MnCo2Pt8 (C2/m)

This crystal was modelled from MnCo2Ni8 (C2/m) by replacing Ni by Pt.

The geometry is from PBEsol (VASP, 500 eV cutoff) under symmetry constraints. Single-point runs followed with r2SCAN (VASP) and MS-PBEl (VASP). Values from the machine-learned potential MACE-MPA-0 follow a separate relaxation.

Computing times, on virtual CPUs of a shared Intel Xeon server
Method | k-points | One run
PBEsol (VASP) | 8×6×8 | not given
r2SCAN (VASP) | 8×6×8 | not given
MS-PBEl (VASP) | 8×6×8 | not given
MACE-MPA-0 | n/a | under 1 s on 1 CPU
PBEsol+DMFT (w2dynamics) | 10×6×10 | 12 min on 16 CPUs
One run is the wall time to compute the 11-atom cell from scratch, at fixed geometry with those k-points, plus any analysis of its bands, orbitals and charges, which differs between methods. DMFT's k-points and times are for primitive cells, which can have fewer atoms, and one run covers its bands and all the iterations of its loop.

The formation energy's elemental references include antiferromagnetic fcc Mn. MS-PBEl is a meta-GGA “made simple”, meant for molecules on metals. The density of states is a broadened average over interpolated bands, and can be 20% or more from the value at the Fermi level itself. The spins were started parallel, and another order may lie lower.

The crystal is monoclinic (C2/m). Its primitive cell in fractional coordinates:
a, b, c = 3.841, 6.08, 7.171 Å; α, β, γ = 105.02°, 105.53°, 90°
Mn 0 0 0
Co 0.2739 0.3699 0.5478
Co 0.7261 0.6301 0.4522
Pt 0.0976 0.4534 0.1951
Pt 0.9024 0.5466 0.8049
Pt 0.1822 0.9172 0.3644
Pt 0.8178 0.0828 0.6356
Pt 0.3602 0.8074 0.7204
Pt 0.6398 0.1926 0.2796
Pt 0.4526 0.2709 0.9052
Pt 0.5474 0.7291 0.0948

Formation energy (eV/atom): PBEsol gives −0.123, MACE-MPA-0 gives −0.159
Spin moment per atom (μB): PBEsol gives 0.85, r2SCAN gives 0.95, MS-PBEl gives 0.88
Volume per atom (Å³): PBEsol gives 14.13, MACE-MPA-0 gives 14.78
Bulk modulus (GPa): MACE-MPA-0 gives 237
Density of states within 0.4 eV of E_F (states/eV per atom): PBEsol gives 1.15, r2SCAN gives 0.80, MS-PBEl gives 0.82

It has no band gap in PBEsol, and the states at the Fermi level are mainly Pt d and Co d. Dynamical mean-field theory (PBEsol+DMFT in w2dynamics; U = 7.3 eV and J = 0.88 eV on Co d; U = 6 eV and J = 0.76 eV on Mn d) describes the paramagnet at 600 K. Such results depend on U and J. The paramagnet is a metal whose carriers scatter off the localised d electrons of Mn, so no mass enhancement is given. It has unscreened d moments of up to 3.8 μB.

At 0 K, MACE-MPA-0 finds no imaginary vibration in a supercell of 44 atoms.